Relaxed structures: SnSi3O8

Hydrostatic pressure was applied to SnSi3O8. The atoms and the lattice relaxed at each pressure.

SnSi3O8 (R3m), at 2.5 GPa, relaxed in LDA (VASP):
{"group": "R3m", "cell": {"a": 5.37, "c": 27.216}, "sites": [["O", "3a", 0, 0, 0.1983], ["O", "3a", 0, 0, 0.6842], ["O", "9b", 0.0165, 0.5082, 0.4298], ["O", "9b", 0.167, 0.334, 0.2742], ["Si", "3a", 0, 0, 0.2572], ["Si", "3a", 0, 0, 0.6258], ["Si", "3a", 0, 0, 0.7429], ["Sn", "3a", 0, 0, 0.1294]]}

SnSi3O8 (R3m), at 5 GPa, relaxed in LDA (VASP):
{"group": "R3m", "cell": {"a": 5.331, "c": 27.121}, "sites": [["O", "3a", 0, 0, 0.1985], ["O", "3a", 0, 0, 0.6842], ["O", "9b", 0.0152, 0.5076, 0.4296], ["O", "9b", 0.1671, 0.3342, 0.2743], ["Si", "3a", 0, 0, 0.2573], ["Si", "3a", 0, 0, 0.6259], ["Si", "3a", 0, 0, 0.7428], ["Sn", "3a", 0, 0, 0.1298]]}

SnSi3O8 (R3m), at 7.5 GPa, relaxed in LDA (VASP):
{"group": "R3m", "cell": {"a": 5.294, "c": 27.039}, "sites": [["O", "3a", 0, 0, 0.1986], ["O", "3a", 0, 0, 0.6842], ["O", "9b", 0.0139, 0.507, 0.4293], ["O", "9b", 0.1672, 0.3343, 0.2743], ["Si", "3a", 0, 0, 0.2574], ["Si", "3a", 0, 0, 0.6261], ["Si", "3a", 0, 0, 0.7427], ["Sn", "3a", 0, 0, 0.1302]]}
